Relaxed structures: CaNi4O8

The amount of Sb in CaNi4O8 was varied, by putting it in place of one Ni atom (site 1 of 2) in cells of 52 and 13 atoms. In each cell the atoms and the lattice relaxed.

Sb substituting for Ni (site 1 of 2) in CaNi4O8 (R-3m), 6.25% Sb, spin-polarized, relaxed in PBEsol:
52
Lattice="0.0081 -6.5423 -5.4395 -5.7324 3.323 -5.4932 5.6892 3.2888 -5.469" pbc="T T T"
O 1.323 -0.69 -14.671
O -1.371 -0.77 -14.635
O -0.066 1.637 -14.641
Ni -1.452 0.838 -13.658
Ni 1.367 0.89 -13.679
Ni 0.014 -1.554 -13.646
O -0.019 0.077 -12.719
Ca 2.834 1.654 -10.939
O -0.172 -1.632 -9.27
O 1.496 0.72 -9.28
O -1.43 -4.216 -9.223
O 1.339 -4.066 -9.173
O -4.212 0.942 -9.214
O 4.326 0.9 -9.249
O -1.456 0.971 -9.221
O 2.865 3.267 -9.176
O -2.968 3.404 -9.232
O 2.842 -1.715 -9.082
O -2.919 -1.555 -9.124
O 0.056 3.338 -9.095
Ni -1.518 -2.452 -8.244
Ni 1.392 -2.519 -8.169
Sb -0.008 0.023 -8.182
Ni 2.893 -0.039 -8.232
Ni -2.912 0.106 -8.198
Ni 1.49 2.508 -8.184
Ni -1.432 2.576 -8.217
Ni -2.882 4.967 -8.229
O -0.1 -3.292 -7.314
O -2.898 -3.208 -7.27
O -4.305 -0.782 -7.25
O 2.91 1.617 -7.325
O -2.893 1.785 -7.307
O 2.946 -3.333 -7.174
O 4.208 -0.866 -7.217
O -1.358 4.136 -7.234
O 1.41 4.277 -7.214
O 1.358 -0.953 -7.119
O -1.561 -0.663 -7.133
O 0.149 1.694 -7.129
Ca 2.859 -1.611 -5.469
Ca 0 3.309 -5.487
Ca 5.679 3.282 -5.484
O 0.008 0.001 -3.717
Ni -1.389 -0.821 -2.775
Ni 1.426 -0.768 -2.764
Ni -0.041 1.618 -2.779
Ni -2.863 1.656 -2.768
Ni 0 -3.264 -2.749
O 0.032 -1.568 -1.798
O -1.358 0.751 -1.769
O 1.338 0.833 -1.781

Sb substituting for Ni (site 1 of 2) in CaNi4O8 (R-3m), 25% Sb, spin-polarized, relaxed in PBEsol:
{"group": "R-3", "cell": {"a": 5.86, "c": 16.232}, "sites": [["Ca", "3a", 0, 0, 0], ["Ni", "9d", 0, 0.5, 0.5], ["O", "6c", 0, 0, 0.2171], ["O", "18f", 0.0005, 0.4742, 0.2324], ["Sb", "3b", 0, 0, 0.5]]}

Sb substituting for Ni (site 1 of 2) in CaNi4O8 (R-3m), 25% Sb, spin-polarized, relaxed in r2SCAN:
{"group": "R-3", "cell": {"a": 5.854, "c": 16.337}, "sites": [["Ca", "3b", 0, 0, 0.5], ["Ni", "9e", 0, 0.5, 0], ["O", "6c", 0, 0, 0.2823], ["O", "18f", 0.0025, 0.526, 0.7319], ["Sb", "3a", 0, 0, 0]]}
